Magnetic moments of TiMn2As (I41/amd)

The starting structure is that of TiCu2P (I41/amd), with Cu replaced by Mn, and P replaced by As.

VASP relaxed the atoms and the lattice in PBE, with PBE PAW potentials (Ti_pv, Mn_pv, As), a 520 eV cutoff, Gaussian smearing of 0.1 eV and 7×7×7 k-points along the computed cell's own vectors. The spins are collinear and spin–orbit coupling is left out, so no moment has an orbital part. An atom's moment is the part within a sphere round it, so the atoms' moments needn't add up to the cell's. In a test, a search of spin orders like the one below ended with antiparallel spins for three in four known antiferromagnets, and with parallel ones for seven in eight ferromagnets.

Computing times, on virtual CPUs of a shared Intel Xeon server
Method | k-points | Work | Runs | Total CPU time
PBE (VASP) | 7×7×7 | 1 cell of 16 atoms, relaxed | 5 | 5.8 h
A total includes any relaxation, mostly from another method's geometry, and further runs for band edges, spin states, other properties or references, whose cells and meshes can differ.

The PBE formation energy is against the pure elements, each relaxed by the same method, and has no fitted corrections. In a test on known compounds, such values lay typically 0.05 eV per atom from measured enthalpies, and over 0.18 in one case of ten. It doesn't show whether the crystal is stable against other compounds.

The crystal is tetragonal, I41/amd (No. 141, origin choice 1), with a = 3.666 Å, c = 31.569 Å. These and the sites are of the conventional cell, and the computed one has 16 atoms.

Element | Site | Position | Spin moment in PBE (μB)
Ti | 8e | 0, 0, 0.2843 | 0.00
Mn | 8e | 0, 0, 0.1007 | 0.01
Mn | 8e | 0, 0, 0.3985 | −0.01
As | 8e | 0, 0, 0.2009 | 0.00

Net spin moment of the 16-atom cell: PBE gives 0.00 μB
Formation energy: PBE gives −0.497 eV/atom
Volume: PBE gives 13.26 Å³ per atom

In PBE the state given has no atom with a moment of 0.1 μB or more, and no gap or one of under 0.1 eV. Its spins started with sizes of 4 μB on Mn. The crystal was first relaxed from a start with parallel spins, and two other patterns of signs were then tried at that geometry. The first state is the one given. The nearest other had antiparallel spins that cancel, and lay within 1 meV per atom of Mn of it, above or below. So small a difference leaves the true order open. The relaxation kept the symmetry of the atoms and their starting spins. Any distortions of under 0.02 Å were then averaged out.